Computed properties of Y3Sb2P (Immm)

Y3Sb2P was derived from YSb (Fm-3m) by replacing 33.3% of the Sb by P in an ordered pattern.

Method
PBEsol: plane-wave DFT (VASP), gave the structure
MACE-MPA-0: machine-learned potential, relaxed for itself

Computing times, on virtual CPUs of a shared server
Method | k-points | One run
PBEsol (VASP) | 9×9×9 | 3.7 min on 1 CPU
r2SCAN+rVV10 (VASP) | 9×9×9 | 20 min on 2 CPUs
MACE-MPA-0 | n/a | under 1 s on 1 CPU
One run is the wall time to compute the 6-atom cell from scratch, at fixed geometry with those k-points, plus any analysis of its bands, orbitals and charges, which differs between methods.

The formation energy's elemental references include orthorhombic P. The plasma energy is the unscreened one, from the bands' slopes on the Fermi surface, which was sampled on a fine grid of its own, and not on the k-mesh. It is not the plasmon's energy, which is shifted by transitions between bands. Among metals that have been measured, Drude fits to optical data mostly come within 10% of such values for simple and noble metals. They are up to about 40% lower for transition metals and their compounds, and lower still for strongly correlated ones. The mean over directions is a root mean square. The product ρλ of resistivity and mean free path follows from the Fermi surface alone, which was sampled on a fine grid of its own, and not on the k-mesh. It assumes one mean free path λ for all electrons, and gives neither ρ nor λ by itself. The smaller it is, the less resistivity a thin film's or wire's surfaces add. As a guide to real films it is rough: among metals that have been measured, fits to resistivity against thickness match it for some, and are larger for most, at times tenfold. The mean over directions is a harmonic one.

Structure
{"space_group": "Immm (No. 71)", "abc_angstrom": [4.153, 5.978, 12.726], "angles": [90, 90, 90], "sites": [["Y", "2d", 0, 0.5, 0], ["Y", "4j", 0.5, 0, 0.1508], ["P", "2a", 0, 0, 0], ["Sb", "4i", 0, 0, 0.3281]]}

Properties
Method | Formation energy (eV/atom) | Volume per atom (Å³) | Drude plasma energy (mean over directions), in eV | Resistivity times mean free path, ρλ (mean over directions), in 10⁻¹⁶ Ω m²
PBEsol | −1.311 | 26.33 | 2.72 | 46.9
MACE-MPA-0 | −1.284 | 27.45 | n/a | n/a

It has no band gap in PBEsol, and the states at the Fermi level are mainly Y d and Sb p.

Stability
At 0 K, MACE-MPA-0 finds no imaginary vibration in a supercell of 24 atoms. Its PBEsol energy of mixing from YSb and YP in the Fm-3m structure is +47 meV/atom.